Relaxed structures: Zr2SnTiTe8

Biaxial strain was applied to Zr2SnTiTe8 in the (001) plane. Positive strain is tensile. Indices refer to the conventional cell of the ordered crystal (C2/m). On the hexagonal axes of the simpler crystal in which Sn and Zr aren't told apart, (001) is of the type {0001}. The atoms and the rest of the lattice relaxed, so that the only stress is the imposed one.

Zr2SnTiTe8 (C2/m), -1.5% biaxial strain in the (001) plane, relaxed in r2SCAN+D3(BJ) (VASP):
{"group": "C2/m", "cell": {"a": 13.697, "b": 7.915, "c": 8.284, "beta": 123.68}, "sites": [["Sn", "2c", 0, 0, 0.5], ["Te", "4i", 0.2401, 0.5, 0.238], ["Te", "4i", 0.2473, 0.5, 0.7532], ["Te", "8j", 0.003, 0.2641, 0.7519], ["Ti", "2d", 0, 0.5, 0.5], ["Zr", "4f", 0.25, 0.25, 0.5]]}

Zr2SnTiTe8 (C2/m), -1.5% biaxial strain in the (001) plane, relaxed in rev-vdW-DF2 (VASP):
{"group": "C2/m", "cell": {"a": 13.634, "b": 7.912, "c": 8.229, "beta": 123.86}, "sites": [["Sn", "2c", 0, 0, 0.5], ["Te", "4i", 0.2351, 0.5, 0.2308], ["Te", "4i", 0.25, 0.5, 0.7585], ["Te", "8j", 0.0049, 0.2669, 0.7577], ["Ti", "2d", 0, 0.5, 0.5], ["Zr", "4f", 0.25, 0.25, 0.5]]}

Zr2SnTiTe8 (C2/m), +1.5% biaxial strain in the (001) plane, relaxed in r2SCAN+D3(BJ) (VASP):
{"group": "C2/m", "cell": {"a": 14.076, "b": 8.156, "c": 8.18, "beta": 125.36}, "sites": [["Sn", "2c", 0, 0, 0.5], ["Te", "4i", 0.2403, 0.5, 0.2414], ["Te", "4i", 0.248, 0.5, 0.7418], ["Te", "8j", 0.0029, 0.2644, 0.255], ["Ti", "2d", 0, 0.5, 0.5], ["Zr", "4e", 0.25, 0.25, 0]]}

Zr2SnTiTe8 (C2/m), +1.5% biaxial strain in the (001) plane, relaxed in rev-vdW-DF2 (VASP):
{"group": "C2/m", "cell": {"a": 13.958, "b": 8.153, "c": 8.148, "beta": 125.32}, "sites": [["Sn", "2c", 0, 0, 0.5], ["Te", "4i", 0.2354, 0.5, 0.2381], ["Te", "4i", 0.2492, 0, 0.2574], ["Te", "8j", 0.0049, 0.2672, 0.2538], ["Ti", "2d", 0, 0.5, 0.5], ["Zr", "4e", 0.25, 0.25, 0]]}

Zr2SnTiTe8 (C2/m), +3% biaxial strain in the (001) plane, relaxed in r2SCAN+D3(BJ) (VASP):
{"group": "C2/m", "cell": {"a": 13.931, "b": 8.276, "c": 8.16, "beta": 124.16}, "sites": [["Sn", "2c", 0, 0, 0.5], ["Te", "4i", 0.2406, 0.5, 0.2404], ["Te", "4i", 0.248, 0.5, 0.7425], ["Te", "8j", 0.0025, 0.2648, 0.2556], ["Ti", "2d", 0, 0.5, 0.5], ["Zr", "4e", 0.25, 0.25, 0]]}

Zr2SnTiTe8 (C2/m), +3% biaxial strain in the (001) plane, relaxed in rev-vdW-DF2 (VASP):
{"group": "C2/m", "cell": {"a": 13.809, "b": 8.273, "c": 8.139, "beta": 124.15}, "sites": [["Sn", "2c", 0, 0, 0.5], ["Te", "4i", 0.2356, 0.5, 0.2366], ["Te", "4i", 0.249, 0, 0.2564], ["Te", "8j", 0.0046, 0.2677, 0.2548], ["Ti", "2d", 0, 0.5, 0.5], ["Zr", "4e", 0.25, 0.25, 0]]}

Zr2SnTiTe8 (C2/m), +3% biaxial strain in the (001) plane, other dimensions held, relaxed in r2SCAN+D3(BJ) (VASP):
{"group": "C2/m", "cell": {"a": 14.315, "b": 8.276, "c": 8.304, "beta": 125.43}, "sites": [["Sn", "2c", 0, 0, 0.5], ["Te", "4i", 0.2427, 0.5, 0.239], ["Te", "4i", 0.2455, 0.5, 0.7437], ["Te", "8j", 0.0002, 0.2648, 0.2566], ["Ti", "2d", 0, 0.5, 0.5], ["Zr", "4e", 0.25, 0.25, 0]]}

Zr2SnTiTe8 (C2/m), +3% biaxial strain in the (001) plane, other dimensions held, relaxed in rev-vdW-DF2 (VASP):
{"group": "C2/m", "cell": {"a": 14.185, "b": 8.273, "c": 8.264, "beta": 125.33}, "sites": [["Sn", "2c", 0, 0, 0.5], ["Te", "4i", 0.2377, 0.5, 0.2356], ["Te", "4i", 0.2482, 0.5, 0.7443], ["Te", "8j", 0.0021, 0.2678, 0.2551], ["Ti", "2d", 0, 0.5, 0.5], ["Zr", "4e", 0.25, 0.25, 0]]}
